Relaxed structures: Sn3S2Se4

In Sn3S2Se4, one S atom in 6 (site 1 of 2) was replaced by Sb or I. All runs used one cell of 27 atoms, in which the atoms and the lattice relaxed.

Sn3S2Se4 (Cm), relaxed in PBE+D3(BJ) (GPAW):
{"group": "Cm", "cell": {"a": 13.562, "b": 3.777, "c": 8.844, "beta": 103.51}, "sites": [["S", "2a", 0.14, 0, 0.5294], ["S", "2a", 0.3042, 0.5, 0.8596], ["Se", "2a", 0.0323, 0.5, 0.7998], ["Se", "2a", 0.1988, 0, 0.1336], ["Se", "2a", 0.3666, 0.5, 0.4696], ["Se", "2a", 0.4636, 0, 0.2027], ["Sn", "2a", 0.1664, 0.5, 0.3366], ["Sn", "2a", 0.3307, 0, 0.6696], ["Sn", "2a", 0.4974, 0.5, 0.9991]]}

Sn3S2Se4 (Cm), relaxed in rev-vdW-DF2 (CP2K):
{"group": "Cm", "cell": {"a": 13.675, "b": 3.868, "c": 8.973, "beta": 102.46}, "sites": [["S", "2a", 0.1392, 0, 0.5303], ["S", "2a", 0.3031, 0.5, 0.8607], ["Se", "2a", 0.0327, 0.5, 0.7988], ["Se", "2a", 0.1997, 0, 0.1327], ["Se", "2a", 0.3671, 0.5, 0.4697], ["Se", "2a", 0.4634, 0, 0.203], ["Sn", "2a", 0.1668, 0.5, 0.3361], ["Sn", "2a", 0.3304, 0, 0.6699], ["Sn", "2a", 0.4978, 0.5, 0.9987]]}

Sb substituting for S (site 1 of 2) in Sn3S2Se4 (Cm), 1 in 6, relaxed in PBE+D3(BJ) (GPAW):
27
Lattice="-6.5911 -5.7624 -0.3499 6.5911 -5.7624 0.3499 -2.045 0 8.5452" pbc="T T T"
Sn 6.54 -5.762 0.41
Se -4.226 -5.762 0.917
Se 2.485 -7.689 1.21
Se 2.485 -3.836 1.21
Se -0.826 -5.762 1.664
Se -0.885 -9.514 1.766
Se -0.885 -2.01 1.766
Sn -5.094 -7.661 2.666
Sn -5.094 -3.864 2.666
Sn 1.581 -5.762 2.963
Se -2.705 -7.682 3.936
Se -2.705 -3.843 3.936
S -5.892 -5.762 4.29
Se 3.917 -5.762 4.267
S 0.699 -7.684 4.52
S 0.699 -3.841 4.52
Sn -3.656 -5.762 5.605
Sn 2.915 -7.727 5.961
Sn 2.915 -3.797 5.961
Se -1.174 -9.622 6.825
Se -1.07 -5.762 6.779
Se -1.174 -1.903 6.825
S -4.333 -7.584 7.272
S -4.333 -3.941 7.272
Sb 1.793 -5.762 7.807
Sn -2.007 -7.695 8.485
Sn -2.007 -3.83 8.485

Sb substituting for S (site 1 of 2) in Sn3S2Se4 (Cm), 1 in 6, relaxed in r2SCAN+D3(BJ) (VASP):
27
Lattice="-6.778 -5.7343 -0.2484 6.778 -5.7343 0.2484 -2.2371 0 8.5909" pbc="T T T"
Sn 6.71 -5.734 0.321
Se -4.426 -5.734 1.005
Se 2.458 -7.649 1.21
Se 2.458 -3.819 1.21
Se -0.816 -5.734 1.656
Se -0.863 -9.474 1.76
Se -0.863 -1.995 1.76
Sn -5.269 -7.63 2.736
Sn -5.269 -3.839 2.736
Sn 1.576 -5.734 2.944
Se -2.9 -7.654 4.001
Se -2.9 -3.814 4.001
Se 3.888 -5.734 4.25
S -6.044 -5.734 4.357
S 0.711 -7.658 4.495
S 0.711 -3.81 4.495
Sn -3.81 -5.734 5.662
Sn 2.902 -7.696 5.925
Sn 2.902 -3.773 5.925
Se -1.292 -5.734 6.844
Se -1.391 -9.577 6.892
Se -1.391 -1.892 6.892
S -4.515 -7.544 7.311
S -4.515 -3.924 7.311
Sb 1.81 -5.734 7.751
Sn -2.202 -7.654 8.535
Sn -2.202 -3.815 8.535

Sb substituting for S (site 1 of 2) in Sn3S2Se4 (Cm), 1 in 6, relaxed in rev-vdW-DF2 (CP2K):
27
Lattice="-6.651 -5.9124 -0.4138 6.651 -5.9124 0.4138 -1.99 0 8.7192" pbc="T T T"
Sn 6.63 -5.912 0.465
Se -4.241 -5.912 0.913
Se 2.529 -7.884 1.252
Se 2.529 -3.941 1.252
Se -0.826 -5.912 1.695
Se -0.885 -9.761 1.797
Se -0.885 -2.064 1.797
Sn -5.131 -7.856 2.695
Sn -5.131 -3.969 2.695
Sn 1.619 -5.912 3.041
Se -2.697 -7.87 4
Se -2.697 -3.955 4
S -5.943 -5.912 4.352
Se 3.995 -5.912 4.373
S 0.728 -7.883 4.631
S 0.728 -3.942 4.631
Sn -3.674 -5.912 5.704
Sn 3.005 -7.931 6.108
Sn 3.005 -3.894 6.108
Se -0.999 -5.912 6.925
Se -1.102 -9.858 6.962
Se -1.102 -1.966 6.962
S -4.321 -7.777 7.408
S -4.321 -4.048 7.408
Sb 1.872 -5.912 7.997
Sn -1.947 -7.894 8.655
Sn -1.947 -3.931 8.655

I substituting for S (site 1 of 2) in Sn3S2Se4 (Cm), 1 in 6, relaxed in PBE+D3(BJ) (GPAW):
27
Lattice="-6.9627 -5.7033 -0.131 6.9627 -5.7033 0.131 -2.4504 0 8.6488" pbc="T T T"
Sn -6.815 -5.703 -0.063
Sn -0.057 -7.605 0.006
Sn -0.057 -3.801 0.006
Se -4.462 -5.703 1.132
Se 2.379 -7.629 1.25
Se 2.379 -3.778 1.25
Se -0.949 -9.527 1.74
Se -0.971 -5.703 1.733
Se -0.949 -1.879 1.74
Sn 1.478 -9.509 2.963
Sn 1.476 -5.703 2.964
Sn 1.478 -1.898 2.963
Se -3.007 -7.545 3.975
Se -3.007 -3.862 3.975
Se 3.91 -5.703 4.188
S -6.271 -5.703 4.463
S 0.713 -7.633 4.61
S 0.713 -3.773 4.61
Sn -3.921 -9.378 5.63
Sn -3.921 -2.029 5.63
Sn -4.013 -5.703 5.747
Se -1.558 -9.503 6.937
Se -1.595 -5.703 6.937
Se -1.558 -1.904 6.937
S -4.799 -7.606 7.335
S -4.799 -3.801 7.335
I 1.814 -5.703 7.661

I substituting for S (site 1 of 2) in Sn3S2Se4 (Cm), 1 in 6, relaxed in r2SCAN+D3(BJ) (VASP):
27
Lattice="-7.1212 -5.6925 -0.0391 7.1212 -5.6925 0.0391 -2.6218 0 8.7229" pbc="T T T"
Sn -0.056 -7.588 0.008
Sn -6.998 -5.693 0.041
Sn -0.056 -3.797 0.008
Se 2.363 -7.603 1.25
Se -4.65 -5.693 1.216
Se 2.363 -3.782 1.25
Se -0.927 -9.498 1.739
Se -0.959 -5.693 1.724
Se -0.927 -1.887 1.739
Sn -5.633 -3.797 2.911
Sn 1.488 -1.895 2.95
Sn 1.47 -5.693 2.957
Se -3.181 -7.542 4.065
Se -3.181 -3.843 4.065
Se 3.878 -5.693 4.193
S -6.402 -5.693 4.533
S 0.722 -7.624 4.586
S 0.722 -3.762 4.586
Sn -4.097 -9.36 5.714
Sn -4.097 -2.025 5.714
Sn -4.157 -5.693 5.815
Se -1.759 -9.49 7.03
Se -1.766 -5.693 7.032
Se -1.759 -1.895 7.03
S -4.946 -7.58 7.399
S -4.946 -3.805 7.399
I 1.789 -5.693 7.646

I substituting for S (site 1 of 2) in Sn3S2Se4 (Cm), 1 in 6, relaxed in rev-vdW-DF2 (CP2K):
27
Lattice="-6.9331 -5.8608 -0.2426 6.9331 -5.8608 0.2426 -2.3039 0 8.781" pbc="T T T"
Sn -6.754 -5.861 -0.181
Sn -0.055 -7.817 0.001
Sn -0.055 -3.905 0.001
Se -4.39 -5.861 1.077
Se 2.415 -7.85 1.309
Se 2.415 -3.871 1.309
Se -0.947 -9.802 1.761
Se -0.961 -5.861 1.765
Se -0.947 -1.92 1.761
Sn 1.522 -5.861 3.047
Sn 1.509 -9.77 3.052
Sn 1.509 -1.951 3.052
Se -2.908 -7.745 4.001
Se -2.908 -3.976 4.001
Se 3.995 -5.861 4.314
S -6.216 -5.861 4.477
S 0.749 -7.842 4.731
S 0.749 -3.88 4.731
Sn -3.802 -9.633 5.671
Sn -3.802 -2.088 5.671
Sn -3.927 -5.861 5.81
Se -1.4 -9.764 7.033
Se -1.471 -5.861 7.021
Se -1.4 -1.958 7.033
S -4.703 -7.821 7.417
S -4.703 -3.9 7.417
I 1.907 -5.861 7.849
